Relaxed structures: NbWMoCu

In NbWMoCu, one Cu atom in 8 was replaced by Fe, Co or Pd. All runs used one cell of 32 atoms, in which the atoms and the lattice relaxed.

NbWMoCu (F-43m), relaxed in r2SCAN (VASP):
{"group": "F-43m", "cell": {"a": 6.284}, "sites": [["Cu", "4b", 0, 0, 0.5], ["Mo", "4c", 0.25, 0.25, 0.25], ["Nb", "4d", 0.25, 0.25, 0.75], ["W", "4a", 0, 0, 0]]}

NbWMoCu (F-43m), relaxed in PBEsol (VASP):
{"group": "F-43m", "cell": {"a": 6.238}, "sites": [["Cu", "4b", 0, 0, 0.5], ["Mo", "4c", 0.25, 0.25, 0.25], ["Nb", "4d", 0.25, 0.25, 0.75], ["W", "4a", 0, 0, 0]]}

Fe substituting for Cu in NbWMoCu (F-43m), 1 in 8, spin-polarized, relaxed in r2SCAN (VASP):
{"group": "F-43m", "cell": {"a": 12.563}, "sites": [["Cu", "4c", 0.25, 0.25, 0.25], ["Cu", "24f", 0, 0, 0.2497], ["Fe", "4d", 0.25, 0.25, 0.75], ["Mo", "16e", 0.1252, 0.1252, 0.3748], ["Mo", "16e", 0.1268, 0.1268, 0.8732], ["Nb", "16e", 0.1247, 0.1247, 0.1247], ["Nb", "16e", 0.1263, 0.1263, 0.6263], ["W", "4a", 0, 0, 0], ["W", "4b", 0, 0, 0.5], ["W", "24g", 0.0017, 0.25, 0.25]]}

Fe substituting for Cu in NbWMoCu (F-43m), 1 in 8, spin-polarized, relaxed in PBEsol (VASP):
{"group": "F-43m", "cell": {"a": 12.47}, "sites": [["Cu", "4c", 0.25, 0.25, 0.25], ["Cu", "24f", 0, 0, 0.2499], ["Fe", "4d", 0.25, 0.25, 0.75], ["Mo", "16e", 0.1253, 0.1253, 0.3747], ["Mo", "16e", 0.1271, 0.1271, 0.8729], ["Nb", "16e", 0.1247, 0.1247, 0.1247], ["Nb", "16e", 0.1268, 0.1268, 0.6268], ["W", "4a", 0, 0, 0], ["W", "4b", 0, 0, 0.5], ["W", "24g", 0.0016, 0.25, 0.25]]}

Co substituting for Cu in NbWMoCu (F-43m), 1 in 8, spin-polarized, relaxed in r2SCAN (VASP):
{"group": "F-43m", "cell": {"a": 12.561}, "sites": [["Co", "4d", 0.25, 0.25, 0.75], ["Cu", "4c", 0.25, 0.25, 0.25], ["Cu", "24f", 0, 0, 0.2501], ["Mo", "16e", 0.1253, 0.1253, 0.3747], ["Mo", "16e", 0.1263, 0.1263, 0.8737], ["Nb", "16e", 0.1248, 0.1248, 0.1248], ["Nb", "16e", 0.1264, 0.1264, 0.6264], ["W", "4a", 0, 0, 0], ["W", "4b", 0, 0, 0.5], ["W", "24g", 0.0012, 0.25, 0.25]]}

Co substituting for Cu in NbWMoCu (F-43m), 1 in 8, spin-polarized, relaxed in PBEsol (VASP):
{"group": "F-43m", "cell": {"a": 12.465}, "sites": [["Co", "4d", 0.25, 0.25, 0.75], ["Cu", "4c", 0.25, 0.25, 0.25], ["Cu", "24f", 0, 0, 0.2506], ["Mo", "16e", 0.1252, 0.1252, 0.3748], ["Mo", "16e", 0.1262, 0.1262, 0.8738], ["Nb", "16e", 0.1246, 0.1246, 0.1246], ["Nb", "16e", 0.1269, 0.1269, 0.6269], ["W", "4a", 0, 0, 0], ["W", "4b", 0, 0, 0.5], ["W", "24g", 0.0011, 0.25, 0.25]]}

Pd substituting for Cu in NbWMoCu (F-43m), 1 in 8, relaxed in r2SCAN (VASP):
{"group": "F-43m", "cell": {"a": 12.587}, "sites": [["Cu", "4c", 0.25, 0.25, 0.25], ["Cu", "24f", 0, 0, 0.2507], ["Mo", "16e", 0.1234, 0.1234, 0.8766], ["Mo", "16e", 0.1253, 0.1253, 0.3747], ["Nb", "16e", 0.1243, 0.1243, 0.6243], ["Nb", "16e", 0.1248, 0.1248, 0.1248], ["Pd", "4d", 0.25, 0.25, 0.75], ["W", "4a", 0, 0, 0], ["W", "4b", 0, 0, 0.5], ["W", "24g", 0.0004, 0.25, 0.25]]}

Pd substituting for Cu in NbWMoCu (F-43m), 1 in 8, relaxed in PBEsol (VASP):
{"group": "F-43m", "cell": {"a": 12.5}, "sites": [["Cu", "4c", 0.25, 0.25, 0.25], ["Cu", "24f", 0, 0, 0.2504], ["Mo", "16e", 0.1235, 0.1235, 0.8765], ["Mo", "16e", 0.1252, 0.1252, 0.3748], ["Nb", "16e", 0.1242, 0.1242, 0.6242], ["Nb", "16e", 0.125, 0.125, 0.125], ["Pd", "4d", 0.25, 0.25, 0.75], ["W", "4a", 0, 0, 0], ["W", "4b", 0, 0, 0.5], ["W", "24g", 0.0001, 0.25, 0.25]]}
